Relaxed structures: In5GaSe6

One point defect at a time was put into In5GaSe6: In vacancy (site 2 of 5); Ga-on-In antisite (site 4 of 5). The perfect cell has 36 atoms. Its lattice was held, and the atoms relaxed.

In5GaSe6 (P3m1), relaxed in r2SCAN+D3(BJ)-ATM+SOC:
{"group": "P3m1", "cell": {"a": 3.979, "c": 25.253}, "sites": [["Ga", "1b", "1/3", "2/3", 0.6657], ["In", "1a", 0, 0, 0.8858], ["In", "1a", 0, 0, 0.996], ["In", "1b", "1/3", "2/3", 0.562], ["In", "1c", "2/3", "1/3", 0.224], ["In", "1c", "2/3", "1/3", 0.3343], ["Se", "1a", 0, 0, 0.173], ["Se", "1a", 0, 0, 0.3853], ["Se", "1b", "1/3", "2/3", 0.047], ["Se", "1b", "1/3", "2/3", 0.8347], ["Se", "1c", "2/3", "1/3", 0.5112], ["Se", "1c", "2/3", "1/3", 0.7078]]}

A neutral In vacancy (site 2 of 5) in In5GaSe6 (P3m1), 36-atom cell, relaxed in r2SCAN+D3(BJ):
{"group": "P31m", "cell": {"a": 6.887, "c": 25.131}, "sites": [["Ga", "3c", 0, 0.6666, 0.6726], ["In", "1a", 0, 0, 0.9398], ["In", "2b", "1/3", "2/3", 0.8851], ["In", "2b", "1/3", "2/3", 0.996], ["In", "3c", 0, 0.3338, 0.213], ["In", "3c", 0, 0.3343, 0.3243], ["In", "3c", 0, 0.6669, 0.568], ["Se", "1a", 0, 0, 0.1618], ["Se", "1a", 0, 0, 0.3755], ["Se", "2b", "1/3", "2/3", 0.161], ["Se", "2b", "1/3", "2/3", 0.3762], ["Se", "3c", 0, 0.3335, 0.5165], ["Se", "3c", 0, 0.3338, 0.7153], ["Se", "3c", 0, 0.7157, 0.8548], ["Se", "3c", 0, 0.7171, 0.0252]]}

A neutral In vacancy (site 2 of 5) in In5GaSe6 (P3m1), 36-atom cell, relaxed in rVV10:
{"group": "P31m", "cell": {"a": 7.055, "c": 24.91}, "sites": [["Ga", "3c", 0, 0.6665, 0.6728], ["In", "1a", 0, 0, 0.9395], ["In", "2b", "1/3", "2/3", 0.8835], ["In", "2b", "1/3", "2/3", 0.9997], ["In", "3c", 0, 0.3341, 0.2123], ["In", "3c", 0, 0.3346, 0.3271], ["In", "3c", 0, 0.6669, 0.5647], ["Se", "1a", 0, 0, 0.1601], ["Se", "1a", 0, 0, 0.3794], ["Se", "2b", "1/3", "2/3", 0.1588], ["Se", "2b", "1/3", "2/3", 0.3802], ["Se", "3c", 0, 0.3335, 0.5119], ["Se", "3c", 0, 0.3338, 0.7169], ["Se", "3c", 0, 0.7148, 0.8522], ["Se", "3c", 0, 0.7186, 0.0285]]}

A neutral In vacancy (site 2 of 5) in In5GaSe6 (P3m1), 36-atom cell, relaxed in r2SCAN+D3(BJ)-ATM+SOC:
{"group": "P31m", "cell": {"a": 6.892, "c": 25.253}, "sites": [["Ga", "3c", 0, 0.6666, 0.6725], ["In", "1a", 0, 0, 0.9399], ["In", "2b", "1/3", "2/3", 0.8853], ["In", "2b", "1/3", "2/3", 0.9957], ["In", "3c", 0, 0.3336, 0.2131], ["In", "3c", 0, 0.3342, 0.3238], ["In", "3c", 0, 0.6669, 0.5684], ["Se", "1a", 0, 0, 0.1622], ["Se", "1a", 0, 0, 0.3747], ["Se", "2b", "1/3", "2/3", 0.1615], ["Se", "2b", "1/3", "2/3", 0.3753], ["Se", "3c", 0, 0.3335, 0.5172], ["Se", "3c", 0, 0.3338, 0.7149], ["Se", "3c", 0, 0.7155, 0.8553], ["Se", "3c", 0, 0.7167, 0.0248]]}

A neutral Ga-on-In antisite (site 4 of 5) in In5GaSe6 (P3m1), 36-atom cell, relaxed in r2SCAN+D3(BJ):
{"group": "P31m", "cell": {"a": 6.887, "c": 25.131}, "sites": [["Ga", "1a", 0, 0, 0.2222], ["Ga", "3c", 0, 0.3336, 0.6653], ["In", "1a", 0, 0, 0.3275], ["In", "2b", "1/3", "2/3", 0.2243], ["In", "2b", "1/3", "2/3", 0.3346], ["In", "3c", 0, 0.3335, 0.5611], ["In", "3c", 0, 0.6668, 0.9974], ["In", "3c", 0, 0.6668, 0.8866], ["Se", "1a", 0, 0, 0.5102], ["Se", "1a", 0, 0, 0.7075], ["Se", "2b", "1/3", "2/3", 0.5099], ["Se", "2b", "1/3", "2/3", 0.7077], ["Se", "3c", 0, 0.3334, 0.8352], ["Se", "3c", 0, 0.3337, 0.0487], ["Se", "3c", 0, 0.6743, 0.3834], ["Se", "3c", 0, 0.6844, 0.1757]]}

A neutral Ga-on-In antisite (site 4 of 5) in In5GaSe6 (P3m1), 36-atom cell, relaxed in rVV10:
{"group": "P31m", "cell": {"a": 7.055, "c": 24.91}, "sites": [["Ga", "1a", 0, 0, 0.2208], ["Ga", "3c", 0, 0.3335, 0.6668], ["In", "1a", 0, 0, 0.3291], ["In", "2b", "1/3", "2/3", 0.2227], ["In", "2b", "1/3", "2/3", 0.3361], ["In", "3c", 0, 0.3334, 0.5595], ["In", "3c", 0, 0.6667, 0.9989], ["In", "3c", 0, 0.6669, 0.885], ["Se", "1a", 0, 0, 0.5073], ["Se", "1a", 0, 0, 0.7104], ["Se", "2b", "1/3", "2/3", 0.5071], ["Se", "2b", "1/3", "2/3", 0.7106], ["Se", "3c", 0, 0.3335, 0.8325], ["Se", "3c", 0, 0.3338, 0.0515], ["Se", "3c", 0, 0.6738, 0.3862], ["Se", "3c", 0, 0.6841, 0.1729]]}

A neutral Ga-on-In antisite (site 4 of 5) in In5GaSe6 (P3m1), 36-atom cell, relaxed in r2SCAN+D3(BJ)-ATM+SOC:
{"group": "P31m", "cell": {"a": 6.892, "c": 25.253}, "sites": [["Ga", "1a", 0, 0, 0.2225], ["Ga", "3c", 0, 0.3336, 0.665], ["In", "1a", 0, 0, 0.3273], ["In", "2b", "1/3", "2/3", 0.2245], ["In", "2b", "1/3", "2/3", 0.3343], ["In", "3c", 0, 0.3335, 0.5613], ["In", "3c", 0, 0.6668, 0.9972], ["In", "3c", 0, 0.6668, 0.8868], ["Se", "1a", 0, 0, 0.5106], ["Se", "1a", 0, 0, 0.707], ["Se", "2b", "1/3", "2/3", 0.5104], ["Se", "2b", "1/3", "2/3", 0.7072], ["Se", "3c", 0, 0.3334, 0.8358], ["Se", "3c", 0, 0.3337, 0.0482], ["Se", "3c", 0, 0.6741, 0.3829], ["Se", "3c", 0, 0.6844, 0.1762]]}
